Relaxed structures: Ta3NbRu4

The amount of Ni in Ta3NbRu4 was varied, by putting it in place of one Ru atom (site 1 of 4) in cells of 32 and 16 atoms. In each cell the atoms and the lattice relaxed.

Ta3NbRu4 (P4/mmm), relaxed in PBEsol:
{"group": "P4/mmm", "cell": {"a": 3.028, "c": 27.139}, "sites": [["Nb", "2h", 0.5, 0.5, 0.3748], ["Ru", "2g", 0, 0, 0.0593], ["Ru", "2g", 0, 0, 0.19], ["Ru", "2g", 0, 0, 0.307], ["Ru", "2g", 0, 0, 0.442], ["Ta", "1c", 0.5, 0.5, 0], ["Ta", "1d", 0.5, 0.5, 0.5], ["Ta", "2h", 0.5, 0.5, 0.1249], ["Ta", "2h", 0.5, 0.5, 0.2496]]}

Ta3NbRu4 (P4/mmm), relaxed in r2SCAN+rVV10:
{"group": "P4/mmm", "cell": {"a": 3.036, "c": 27.25}, "sites": [["Nb", "2h", 0.5, 0.5, 0.3746], ["Ru", "2g", 0, 0, 0.0586], ["Ru", "2g", 0, 0, 0.1901], ["Ru", "2g", 0, 0, 0.306], ["Ru", "2g", 0, 0, 0.4425], ["Ta", "1c", 0.5, 0.5, 0], ["Ta", "1d", 0.5, 0.5, 0.5], ["Ta", "2h", 0.5, 0.5, 0.1247], ["Ta", "2h", 0.5, 0.5, 0.2492]]}

Ta3NbRu4 (P4/mmm), relaxed in HSE06:
{"group": "P4/mmm", "cell": {"a": 3.036, "c": 27.262}, "sites": [["Nb", "2h", 0.5, 0.5, 0.3749], ["Ru", "2g", 0, 0, 0.0576], ["Ru", "2g", 0, 0, 0.1916], ["Ru", "2g", 0, 0, 0.3059], ["Ru", "2g", 0, 0, 0.4433], ["Ta", "1c", 0.5, 0.5, 0], ["Ta", "1d", 0.5, 0.5, 0.5], ["Ta", "2h", 0.5, 0.5, 0.125], ["Ta", "2h", 0.5, 0.5, 0.2498]]}

Ni substituting for Ru (site 1 of 4) in Ta3NbRu4 (P4/mmm), 6.25% Ni, relaxed in r2SCAN:
32
Lattice="-3.0455 3.0455 0 -3.0455 -3.0455 0 3.0455 0 27.1593" pbc="T T T"
Ru -3.045 0 1.532
Ru 0 0 1.552
Ta -1.523 -1.523 3.342
Ta -1.523 1.523 3.342
Ru -3.045 0 5.117
Ru 0 0 5.136
Ta -1.523 -1.523 6.746
Ta -1.523 1.523 6.746
Ru -3.045 0 8.292
Ru 0 0 8.299
Nb -1.523 -1.523 10.168
Nb -1.523 1.523 10.168
Ru -3.045 0 12.017
Ru 0 0 12.014
Ta -1.523 -1.523 13.587
Ta -1.523 1.523 13.587
Ru -3.045 0 15.155
Ru 0 0 15.156
Nb -1.523 -1.523 17.01
Nb -1.523 1.523 17.01
Ru -3.045 0 18.89
Ru 0 0 18.899
Ta -1.523 -1.523 20.43
Ta -1.523 1.523 20.43
Ru -3.045 0 22.041
Ru 0 0 22.046
Ta -1.523 -1.523 23.818
Ta -1.523 1.523 23.818
Ru -3.045 0 25.486
Ni 0 0 25.648
Ta -1.523 -1.523 27.113
Ta -1.523 1.523 27.113

Ni substituting for Ru (site 1 of 4) in Ta3NbRu4 (P4/mmm), 6.25% Ni, relaxed in PBEsol:
32
Lattice="-3.0223 3.0223 0 -3.0223 -3.0223 0 3.0223 0 27.098" pbc="T T T"
Ru -3.022 0 1.581
Ru 0 0 1.598
Ta -1.511 -1.511 3.352
Ta -1.511 1.511 3.352
Ru -3.022 0 5.106
Ru 0 0 5.124
Ta -1.511 -1.511 6.746
Ta -1.511 1.511 6.746
Ru -3.022 0 8.31
Ru 0 0 8.313
Nb -1.511 -1.511 10.152
Nb -1.511 1.511 10.152
Ru -3.022 0 11.975
Ru 0 0 11.972
Ta -1.511 -1.511 13.556
Ta -1.511 1.511 13.556
Ru -3.022 0 15.134
Ru 0 0 15.134
Nb -1.511 -1.511 16.961
Nb -1.511 1.511 16.961
Ru -3.022 0 18.801
Ru 0 0 18.816
Ta -1.511 -1.511 20.364
Ta -1.511 1.511 20.364
Ru -3.022 0 21.976
Ru 0 0 21.983
Ta -1.511 -1.511 23.749
Ta -1.511 1.511 23.749
Ru -3.022 0 25.455
Ni 0 0 25.499
Ta -1.511 -1.511 27.065
Ta -1.511 1.511 27.065

Ni substituting for Ru (site 1 of 4) in Ta3NbRu4 (P4/mmm), 6.25% Ni, relaxed in r2SCAN+rVV10:
32
Lattice="-3.0373 3.0373 0 -3.0373 -3.0373 0 3.0373 0 27.076" pbc="T T T"
Ru -3.037 0 1.539
Ru 0 0 1.554
Ta -1.519 -1.519 3.331
Ta -1.519 1.519 3.331
Ru -3.037 0 5.095
Ru 0 0 5.115
Ta -1.519 -1.519 6.724
Ta -1.519 1.519 6.724
Ru -3.037 0 8.269
Ru 0 0 8.276
Nb -1.519 -1.519 10.136
Nb -1.519 1.519 10.136
Ru -3.037 0 11.976
Ru 0 0 11.974
Ta -1.519 -1.519 13.545
Ta -1.519 1.519 13.545
Ru -3.037 0 15.111
Ru 0 0 15.113
Nb -1.519 -1.519 16.958
Nb -1.519 1.519 16.958
Ru -3.037 0 18.828
Ru 0 0 18.836
Ta -1.519 -1.519 20.368
Ta -1.519 1.519 20.368
Ru -3.037 0 21.977
Ru 0 0 21.981
Ta -1.519 -1.519 23.746
Ta -1.519 1.519 23.746
Ru -3.037 0 25.411
Ni 0 0 25.56
Ta -1.519 -1.519 27.03
Ta -1.519 1.519 27.03

Ni substituting for Ru (site 1 of 4) in Ta3NbRu4 (P4/mmm), 12.5% Ni, relaxed in r2SCAN:
16
Lattice="3.0518 0 0 0 3.0518 0 0 0 26.8867" pbc="T T T"
Ru 0 0 1.489
Ta 1.526 1.526 3.237
Ru 0 0 4.974
Ta 1.526 1.526 6.615
Ru 0 0 8.143
Nb 1.526 1.526 10.041
Ru 0 0 11.9
Ta 1.526 1.526 13.465
Ru 0 0 15.033
Nb 1.526 1.526 16.882
Ru 0 0 18.761
Ta 1.526 1.526 20.293
Ru 0 0 21.894
Ta 1.526 1.526 23.651
Ni 0 0 25.388
Ta 1.526 1.526 26.771

Ni substituting for Ru (site 1 of 4) in Ta3NbRu4 (P4/mmm), 12.5% Ni, relaxed in PBEsol:
16
Lattice="3.0311 0 0 0 3.0311 0 0 0 26.7892" pbc="T T T"
Ru 0 0 1.478
Ta 1.516 1.516 3.234
Ru 0 0 4.975
Ta 1.516 1.516 6.609
Ru 0 0 8.162
Nb 1.516 1.516 10.015
Ru 0 0 11.841
Ta 1.516 1.516 13.418
Ru 0 0 14.991
Nb 1.516 1.516 16.817
Ru 0 0 18.667
Ta 1.516 1.516 20.208
Ru 0 0 21.817
Ta 1.516 1.516 23.555
Ni 0 0 25.25
Ta 1.516 1.516 26.671

Ni substituting for Ru (site 1 of 4) in Ta3NbRu4 (P4/mmm), 12.5% Ni, relaxed in r2SCAN+rVV10:
16
Lattice="3.0446 0 0 0 3.0446 0 0 0 26.791" pbc="T T T"
Ru 0 0 1.484
Ta 1.522 1.522 3.224
Ru 0 0 4.953
Ta 1.522 1.522 6.592
Ru 0 0 8.119
Nb 1.522 1.522 10.006
Ru 0 0 11.854
Ta 1.522 1.522 13.417
Ru 0 0 14.982
Nb 1.522 1.522 16.823
Ru 0 0 18.69
Ta 1.522 1.522 20.222
Ru 0 0 21.82
Ta 1.522 1.522 23.569
Ni 0 0 25.294
Ta 1.522 1.522 26.674

Ni substituting for Ru (site 1 of 4) in Ta3NbRu4 (P4/mmm), 12.5% Ni, relaxed in HSE06:
16
Lattice="3.0545 0 0 0 3.0545 0 0 0 26.6736" pbc="T T T"
Ru 0 0 1.563
Ta 1.527 1.527 3.204
Ru 0 0 4.851
Ta 1.527 1.527 6.544
Ru 0 0 7.987
Nb 1.527 1.527 9.954
Ru 0 0 11.839
Ta 1.527 1.527 13.362
Ru 0 0 14.925
Nb 1.527 1.527 16.748
Ru 0 0 18.615
Ta 1.527 1.527 20.128
Ru 0 0 21.707
Ta 1.527 1.527 23.479
Ni 0 0 25.246
Ta 1.527 1.527 26.574
